Relaxed structures: TaW

Films of TaW with (010) faces were cut to different thicknesses. Each has the bulk's composition, and bare surfaces. Indices refer to the conventional cell of the ordered crystal (Cmmm). On the cubic axes of the simpler crystal in which Ta and W aren't told apart, (010) is of the type {110}. The in-plane lattice was held at the bulk's, and all atoms relaxed.

The (010) surface of TaW (Cmmm), 6.9 Å film, relaxed in PBEsol (VASP):
6
Lattice="4.5078 0 0 0 3.2058 0 0 0 17.5739" pbc="T T F"
Ta 0 1.603 6.478
W 2.254 0 6.616
Ta 0 0 8.787
W 2.254 1.603 8.787
W 2.254 0 10.958
Ta 0 1.603 11.096

The (010) surface of TaW (Cmmm), 9.1 Å film, relaxed in PBEsol (VASP):
8
Lattice="4.5078 0 0 0 3.2058 0 0 0 19.8608" pbc="T T F"
Ta 0 1.603 6.482
W 2.254 0 6.648
Ta 0 0 8.772
W 2.254 1.603 8.791
W 2.254 0 11.07
Ta 0 1.603 11.089
W 2.254 1.603 13.213
Ta 0 0 13.379

The (010) surface of TaW (Cmmm), 11.4 Å film, relaxed in PBEsol (VASP):
10
Lattice="4.5078 0 0 0 3.2058 0 0 0 22.1478" pbc="T T F"
Ta 0 1.603 6.482
W 2.254 0 6.642
Ta 0 0 8.773
W 2.254 1.603 8.795
W 2.254 0 11.074
Ta 0 1.603 11.074
Ta 0 0 13.375
W 2.254 1.603 13.353
W 2.254 0 15.506
Ta 0 1.603 15.666
